Relaxed structures: CoAg

The Co and Ag atoms of CoAg were arranged in different patterns on the sites that they share. All patterns used one cell of 8 atoms, and the atoms and the lattice relaxed.

CoAg (Amm2), spin-polarized, relaxed in PBE (VASP):
{"group": "Amm2", "cell": {"a": 4.589, "b": 2.709, "c": 4.695}, "sites": [["Ag", "2b", 0.5, 0, 0.3335], ["Co", "2a", 0, 0, 0.9999]]}

CoAg (Pmma), spin-polarized, relaxed in PBE (VASP):
{"group": "Pmma", "cell": {"a": 4.35, "b": 2.677, "c": 5.019}, "sites": [["Ag", "2f", 0.25, 0.5, 0.6592], ["Co", "2e", 0.25, 0, 0.1212]]}

CoAg (Pmmn), spin-polarized, relaxed in PBE (VASP):
{"group": "Pmmn", "origin": 2, "cell": {"a": 2.678, "b": 4.288, "c": 5.095}, "sites": [["Ag", "2b", 0.25, 0.75, 0.3908], ["Co", "2a", 0.25, 0.25, 0.0672]]}
